Relaxed structures: Ba3SnN

One point defect at a time was put into Ba3SnN: N vacancy; Sn interstitial. The perfect cell has 40 atoms. Its lattice was held, and the atoms relaxed.

A neutral N vacancy in Ba3SnN (Pm-3m), 40-atom cell, relaxed in r2SCAN:
{"group": "Pm-3m", "cell": {"a": 11.07}, "sites": [["Ba", "6e", 0, 0, 0.2744], ["Ba", "6f", 0.2516, 0.5, 0.5], ["Ba", "12h", 0, 0.2563, 0.5], ["N", "1b", 0.5, 0.5, 0.5], ["N", "3c", 0, 0.5, 0.5], ["N", "3d", 0, 0, 0.5], ["Sn", "8g", 0.2471, 0.2471, 0.2471]]}

A neutral N vacancy in Ba3SnN (Pm-3m), 40-atom cell, relaxed in PBEsol:
{"group": "Pm-3m", "cell": {"a": 10.895}, "sites": [["Ba", "6e", 0, 0, 0.2719], ["Ba", "6f", 0.2511, 0.5, 0.5], ["Ba", "12h", 0, 0.2554, 0.5], ["N", "1b", 0.5, 0.5, 0.5], ["N", "3c", 0, 0.5, 0.5], ["N", "3d", 0, 0, 0.5], ["Sn", "8g", 0.247, 0.247, 0.247]]}

A neutral Sn interstitial in Ba3SnN (Pm-3m), 40-atom cell, relaxed in r2SCAN:
41
Lattice="11.0699 0 0 0 11.0699 0 0 0 11.0699" pbc="T T T"
Ba 8.252 2.697 0.039
Ba 2.862 2.891 0.006
Ba 8.234 8.282 0.004
Sn 5.476 0.13 0.113
Sn 10.939 5.562 0.093
Ba 2.682 0.017 2.741
Ba 0.005 2.759 2.723
Ba 8.301 5.545 2.716
Ba 5.465 8.472 2.74
Ba 5.505 2.745 2.813
N 2.666 2.8 2.763
N 8.152 2.896 2.77
Ba 2.581 5.584 2.798
N 2.817 8.23 2.772
N 8.246 8.383 2.777
Ba 11.035 8.366 2.792
Ba 8.291 11.045 2.817
Sn 5.489 0.111 5.445
Sn 10.917 5.57 5.42
Ba 2.774 2.815 5.532
Ba 8.349 2.803 5.493
Ba 8.164 8.18 5.526
Sn 5.536 5.474 5.57
Ba 2.876 8.22 5.606
Sn 0.026 11.046 5.567
Ba 8.496 0.113 8.2
Ba 2.627 0.214 8.33
N 2.499 2.707 8.316
Ba 5.567 2.672 8.272
N 8.164 2.886 8.309
Ba 1.816 5.308 8.269
Ba 8.374 5.485 8.338
Sn 4.881 6.162 8.305
N 3.415 7.628 8.305
Ba 10.835 8.422 8.28
N 8.342 8.548 8.293
Ba 5.74 9.226 8.333
Ba 10.934 2.549 8.394
Sn 5.577 5.513 11.038
Ba 2.831 8.169 10.998
Sn 0.002 11.023 11.037
